Relaxed structures: LaYAl2O6

In LaYAl2O6, every Y atom was replaced by Sc or Lu. Each began in the structure of LaYAl2O6, and the atoms and the lattice relaxed within its symmetry.

LaYAl2O6 (Imm2), relaxed in revTPSS (VASP):
{"group": "Imm2", "cell": {"a": 5.305, "b": 7.49, "c": 5.333}, "sites": [["Al", "4d", 0, 0.2503, 0.4997], ["La", "2b", 0, 0.5, 0.0013], ["O", "2a", 0, 0, 0.4197], ["O", "2b", 0, 0.5, 0.5553], ["O", "8e", 0.2415, 0.2134, 0.7592], ["Y", "2a", 0, 0, 0.9875]]}

LaYAl2O6 (Imm2), relaxed in WC (SIESTA):
{"group": "Imm2", "cell": {"a": 5.3, "b": 7.482, "c": 5.327}, "sites": [["Al", "4d", 0, 0.2503, 0.4996], ["La", "2b", 0, 0.5, 0.0013], ["O", "2a", 0, 0, 0.415], ["O", "2b", 0, 0.5, 0.5578], ["O", "8e", 0.2406, 0.2112, 0.7602], ["Y", "2a", 0, 0, 0.9859]]}

LaScAl2O6 (Imm2), relaxed in revTPSS (VASP):
{"group": "Imm2", "cell": {"a": 5.308, "b": 7.428, "c": 5.245}, "sites": [["Al", "4d", 0, 0.2515, 0.4998], ["La", "2b", 0, 0.5, 0.0032], ["O", "2a", 0, 0, 0.383], ["O", "2b", 0, 0.5, 0.5645], ["O", "8e", 0.2318, 0.2002, 0.77], ["Sc", "2a", 0, 0, 0.9696]]}

LaScAl2O6 (Imm2), relaxed in WC (SIESTA):
{"group": "Imm2", "cell": {"a": 5.305, "b": 7.409, "c": 5.233}, "sites": [["Al", "4d", 0, 0.2514, 0.4997], ["La", "2b", 0, 0.5, 0.0033], ["O", "2a", 0, 0, 0.3779], ["O", "2b", 0, 0.5, 0.5662], ["O", "8e", 0.2306, 0.1982, 0.7712], ["Sc", "2a", 0, 0, 0.9685]]}

LaLuAl2O6 (Imm2), relaxed in PBE (VASP):
{"group": "Imm2", "cell": {"a": 5.338, "b": 7.545, "c": 5.337}, "sites": [["Al", "4d", 0, 0.2508, 0.4995], ["La", "2b", 0, 0.5, 0.0025], ["Lu", "2a", 0, 0, 0.9783], ["O", "2a", 0, 0, 0.4028], ["O", "2b", 0, 0.5, 0.5647], ["O", "8e", 0.2385, 0.2056, 0.7631]]}

LaLuAl2O6 (Imm2), relaxed in revTPSS (VASP):
{"group": "Imm2", "cell": {"a": 5.265, "b": 7.416, "c": 5.276}, "sites": [["Al", "4d", 0, 0.2504, 0.4995], ["La", "2b", 0, 0.5, 0.0012], ["Lu", "2a", 0, 0, 0.9816], ["O", "2a", 0, 0, 0.4071], ["O", "2b", 0, 0.5, 0.5578], ["O", "8e", 0.238, 0.2089, 0.7633]]}

LaLuAl2O6 (Imm2), relaxed in WC (SIESTA):
{"group": "Imm2", "cell": {"a": 5.294, "b": 7.467, "c": 5.303}, "sites": [["Al", "4d", 0, 0.2506, 0.4996], ["La", "2b", 0, 0.5, 0.0015], ["Lu", "2a", 0, 0, 0.98], ["O", "2a", 0, 0, 0.4035], ["O", "2b", 0, 0.5, 0.5609], ["O", "8e", 0.2376, 0.2068, 0.7637]]}
